Computed properties of MgNiP (I4/mmm)

The starting structure is a calculated one from the Alexandria database (agm003270965).

How was it computed?
The geometry is from r2SCAN (our DFT code, 500 eV cutoff) under symmetry constraints. Values from PBEsol (our DFT code) follow a separate relaxation.

Computing times, on virtual CPUs of a shared AMD EPYC server
Method | k-points | One run
r2SCAN (our DFT code) | 9×9×9 | 31 s on 1 CPU
PBEsol (our DFT code) | 9×9×9 | 23 s on 1 CPU
MVS (VASP) | 9×9×9 | not given
r2SCAN+rVV10 (our DFT code) | 9×9×9 | 20 s on 1 CPU
HSE06 (our DFT code) | 7×7×7 | 32 s on 4 CPUs
PBEsol+DMFT (w2dynamics) | 12×12×12 | not given
One run is the wall time to compute the 6-atom cell from scratch, at fixed geometry with those k-points, plus any analysis of its bands, orbitals and charges, which differs between methods. DMFT's k-points and times are for primitive cells, which can have fewer atoms, and one run covers its bands and all the iterations of its loop.

The properties listed below are for a state with no moment on Ni. The formation energy's elemental references include orthorhombic P. The plasma energy is the unscreened one, from the bands' slopes on the Fermi surface, which was sampled on a fine grid of its own, and not on the k-mesh. It is not the plasmon's energy, which is shifted by transitions between bands. Among metals that have been measured, Drude fits to optical data mostly come within 10% of such values for simple and noble metals. They are up to about 40% lower for transition metals and their compounds, and lower still for strongly correlated ones. The mean over directions is a root mean square, and can be far from the value in any one direction: here the values in the basal plane and along c differ by a factor of up to 1.7. The resistivity is only the part that phonons cause in a perfect, ordered crystal, by the Boltzmann equation with harmonic phonons and no thermal expansion. In tests, half of 74 compounds measured 1.1 to 2 times r2SCAN's value, or 1.2 to 2.1 times PBEsol's, in part from their defects. A quarter measured more, carbides often several times as much, and a few about a third less than was computed. The mean over directions is the inverse of the mean conductivity, and is near a polycrystal's value.

Where are the atoms?
The crystal is tetragonal (I4/mmm). Its primitive cell in JSON:
{"lattice_angstrom": [[0.0, -3.7733, 0.0], [-3.7733, 0.0, 0.0], [1.8866, -1.8866, -5.88]], "species": ["Mg", "Mg", "P", "P", "Ni", "Ni"], "fractional": [[0.1596, 0.8404, 0.6808], [0.8404, 0.1596, 0.3192], [0.3815, 0.6185, 0.2369], [0.6185, 0.3815, 0.7631], [0.5, 0.0, 0.0], [0.0, 0.5, 0.0]]}

What does the calculation predict?
Property | Method and value
Formation energy (eV/atom) | r2SCAN gives −0.621, PBEsol gives −0.620
Volume per atom (Å³) | r2SCAN gives 13.95, PBEsol gives 13.86
Resistivity from phonons at 300 K (mean over directions), in μΩ cm | r2SCAN gives 11.0, PBEsol gives 11.1
Drude plasma energy (mean over directions), in eV | r2SCAN gives 3.96, PBEsol gives 4.12

It has no band gap in r2SCAN. It has none in HSE06 either. Dynamical mean-field theory (PBEsol+DMFT in w2dynamics; U = 8.5 eV and J = 0.93 eV on Ni d; a static U of 2 eV on P p) describes the paramagnet at 600 K. Such results depend on U and J, and some true Mott insulators stay metals. The paramagnet is a Fermi liquid. It has a mass enhancement of 1.2 and no large unscreened d moment.

What is known of its stability?
At 0 K, r2SCAN finds no imaginary vibration in a supercell of 384 atoms.